Relaxed structures: Cu2CoSnS4

One point defect at a time was put into Cu2CoSnS4: Co-on-Cu antisite; Sn vacancy; Sn interstitial. The perfect cell has 32 atoms. Its lattice was held, and the atoms relaxed.

Cu2CoSnS4 (I-42m), spin-polarized, relaxed in PBEsol:
{"group": "I-42m", "cell": {"a": 5.317, "c": 10.524}, "sites": [["Co", "2a", 0, 0, 0], ["Cu", "4d", 0, 0.5, 0.25], ["S", "8i", 0.2273, 0.2273, 0.1321], ["Sn", "2b", 0, 0, 0.5]]}

A neutral Co-on-Cu antisite in Cu2CoSnS4 (I-42m), 32-atom cell, spin-polarized, relaxed in PBEsol:
32
Lattice="5.3171 5.3171 0 5.3171 -5.3171 0 0 5.3171 -10.5239" pbc="T T T"
Co 5.283 0.039 -10.496
Co 5.351 5.278 -10.496
S 4.177 1.258 -9.059
S 1.198 4.128 -9.149
S 6.457 4.059 -9.059
S 4.119 6.506 -9.149
Co 5.317 2.659 -7.865
Cu 2.659 5.317 -7.887
Cu 7.976 5.317 -7.915
Cu 5.317 7.976 -7.911
S 6.726 1.497 -6.706
S 3.908 3.82 -6.706
S 9.164 3.844 -6.659
S 6.787 6.79 -6.659
Sn 5.317 -0.027 -5.262
Co 7.921 2.646 -5.288
Co 2.713 2.671 -5.288
Sn 5.317 5.344 -5.262
S 6.804 -1.481 -3.888
S 3.868 1.451 -3.875
S 9.147 1.481 -3.888
S 6.766 3.866 -3.875
Cu 5.317 -2.659 -2.633
Cu 2.659 0 -2.627
Cu 7.976 0 -2.633
Cu 5.317 2.659 -2.625
S 4.131 -1.189 -1.383
S 1.186 1.189 -1.383
S 6.509 1.186 -1.376
S 4.125 4.131 -1.376
Sn 2.667 -2.662 -0.002
Sn 7.967 -2.655 -0.002

A neutral Sn vacancy in Cu2CoSnS4 (I-42m), 32-atom cell, spin-polarized, relaxed in PBEsol:
{"group": "I-4m2", "cell": {"a": 7.519, "c": 21.048}, "sites": [["Co", "4e", 0, 0, 0.2507], ["Co", "4f", 0, 0.5, 0.503], ["Cu", "16j", 0.2425, 0.2511, 0.6228], ["S", "8i", 0, 0.2251, 0.8159], ["S", "8i", 0, 0.2254, 0.3173], ["S", "8i", 0, 0.2781, 0.0652], ["S", "8i", 0, 0.2808, 0.5632], ["Sn", "2a", 0, 0, 0], ["Sn", "2c", 0, 0.5, 0.25], ["Sn", "2d", 0, 0.5, 0.75]]}

A neutral Sn interstitial in Cu2CoSnS4 (I-42m), 32-atom cell, spin-polarized, relaxed in PBEsol:
33
Lattice="5.3171 5.3171 0 5.3171 -5.3171 0 0 5.3171 -10.5239" pbc="T T T"
S 1.1 3.843 -9.385
S 3.825 6.212 -9.387
S 6.551 4.168 -9.233
S 4.272 1.223 -9.084
Cu 5.441 7.347 -8.365
Cu 8.16 5.178 -8.004
Cu 5.397 2.783 -7.892
Cu 3.307 6.402 -7.194
S 9.308 3.441 -7.116
Sn 1.21 4.507 -6.873
S 6.978 6.675 -6.765
S 4.039 4.137 -6.649
S 6.621 1.71 -6.34
Co 2.575 2.923 -5.456
Co 8.225 2.879 -5.339
Sn 5.554 5.404 -5.165
Sn 4.481 -0.54 -4.605
S 6.813 -1.394 -3.856
S 9.257 1.518 -3.932
S 3.721 1.747 -3.948
S 6.912 3.836 -3.829
Cu 8.042 0.074 -2.716
Cu 5.329 2.679 -2.692
Cu 5.388 -2.663 -2.629
Cu 2.68 0.15 -2.623
S 4.228 -1.1 -1.48
S 6.575 1.244 -1.49
S 4.132 4.152 -1.475
S 1.17 1.194 -1.365
Sn 2.865 -2.724 -0.131
Sn 7.968 -2.614 -0.098
Co 5.396 0.081 -0.086
Co 5.284 5.282 -0.027
